Rb3AuBr2 (I4/mmm)

This crystal was built from Rb3AuI2 (I4/mmm) by replacing I by Br.

How was it computed?
HSE06: hybrid DFT (VASP), gave the structure
r2SCAN: meta-GGA DFT (VASP), relaxed for itself
PET-OMat-S: machine-learned potential, relaxed for itself
TPSS: meta-GGA DFT (Quantum ESPRESSO), at the HSE06 geometry

Computing times, on virtual CPUs of a shared AMD EPYC server
Method | k-points | One run
HSE06 (VASP) | 3×3×3 | not given
r2SCAN (VASP) | 5×5×5 | not given
TPSS (Quantum ESPRESSO) | 5×5×5 | 8.5 min on 4 CPUs
MS1 (VASP) | 5×5×5 | not given
DD-r2SCANH (VASP) | 3×3×3 | not given
PET-OMat-S | n/a | under 1 s on 1 CPU
One run is the wall time to compute the 6-atom cell from scratch, at fixed geometry with those k-points, plus any analysis of its bands, orbitals and charges, which differs between methods. One run of DD-r2SCANH (VASP) leaves out the run for its permittivity. Semilocal runs correct the energies, forces and stresses of HSE06 (VASP) for a coarse k-mesh, and a single run's time leaves them out.

The formation energy's elemental references include the Br2 molecule. The HSE06 k-mesh is coarse, which can put its gap about 0.05 eV off.

What does the calculation predict?
Band gap (eV): HSE06 gives 3.49, r2SCAN gives 3.28, TPSS gives 3.20
Formation energy (eV/atom): HSE06 gives −1.354, r2SCAN gives −1.475, PET-OMat-S gives −1.337
Volume per atom (Å³): HSE06 gives 43.44, r2SCAN gives 41.78, PET-OMat-S gives 43.96
Bulk modulus (GPa): PET-OMat-S gives 10
Harmonic-mean electron mass (m_e): r2SCAN gives 0.534
Harmonic-mean hole mass (m_e): r2SCAN gives 1.33
Shear modulus (GPa): PET-OMat-S gives 6
Debye temperature from elasticity (K): PET-OMat-S gives 112

In HSE06 the gap is direct. The hybrid DD-r2SCANH in the program VASP disagrees on the band gap, giving 4.88 eV.

What is known of its stability?
At 0 K, PBEsol in the program VASP finds a vibration that is very soft or unstable, though r2SCAN finds no imaginary vibration at the zone centre.

Where are the atoms?
The crystal is tetragonal (I4/mmm). Its primitive cell in extended XYZ format, in Å:
6
Lattice="0 -4.9694 0 -4.9694 0 0 2.4847 -2.4847 -10.5545" pbc="T T T"
Rb 0 0 0
Rb -2.485 -2.485 -3.558
Rb 0 -4.969 -6.996
Br -2.485 -2.485 -7.035
Br 0 -4.969 -3.519
Au -2.485 -2.485 0